Relaxed structures: TaTiRu2

Films of TaTiRu2 with (110) faces were cut to different thicknesses. Each has the bulk's composition, and bare surfaces. The in-plane lattice was held at the bulk's, and all atoms relaxed.

TaTiRu2 (P4/mmm), relaxed in PBE (Quantum ESPRESSO):
{"group": "P4/mmm", "cell": {"a": 3.112, "c": 6.302}, "sites": [["Ru", "2h", 0.5, 0.5, 0.2581], ["Ta", "1a", 0, 0, 0], ["Ti", "1b", 0, 0, 0.5]]}

The (110) surface of TaTiRu2 (P4/mmm), 4.4 Å film, relaxed in PBE (Quantum ESPRESSO):
8
Lattice="6.3033 0 0 0 4.4005 0 0 0 15.1999" pbc="T T F"
Ta 0 2.2 6.516
Ti 3.152 2.2 6.534
Ru 1.574 0 6.648
Ru 4.729 0 6.648
Ru 1.574 2.2 8.552
Ru 4.729 2.2 8.552
Ta 0 0 8.684
Ti 3.152 0 8.666

The (110) surface of TaTiRu2 (P4/mmm), 6.6 Å film, relaxed in PBE (Quantum ESPRESSO):
12
Lattice="6.3033 0 0 0 4.4005 0 0 0 17.3998" pbc="T T F"
Ta 0 2.2 6.467
Ti 3.152 2.2 6.457
Ru 1.577 0 6.628
Ru 4.727 0 6.628
Ta 0 0 8.7
Ti 3.152 0 8.7
Ru 1.59 2.2 8.7
Ru 4.713 2.2 8.7
Ru 1.577 0 10.772
Ru 4.727 0 10.772
Ta 0 2.2 10.933
Ti 3.152 2.2 10.943

The (110) surface of TaTiRu2 (P4/mmm), 8.8 Å film, relaxed in PBE (Quantum ESPRESSO):
16
Lattice="6.3033 0 0 0 4.4005 0 0 0 19.5998" pbc="T T F"
Ta 0 2.2 6.433
Ti 3.152 2.2 6.421
Ru 1.578 0 6.638
Ru 4.725 0 6.638
Ti 3.152 0 8.649
Ta 0 0 8.655
Ru 1.59 2.2 8.685
Ru 4.713 2.2 8.685
Ru 1.59 0 10.915
Ru 4.713 0 10.915
Ta 0 2.2 10.945
Ti 3.152 2.2 10.95
Ru 1.578 2.2 12.962
Ru 4.725 2.2 12.962
Ta 0 0 13.166
Ti 3.152 0 13.179
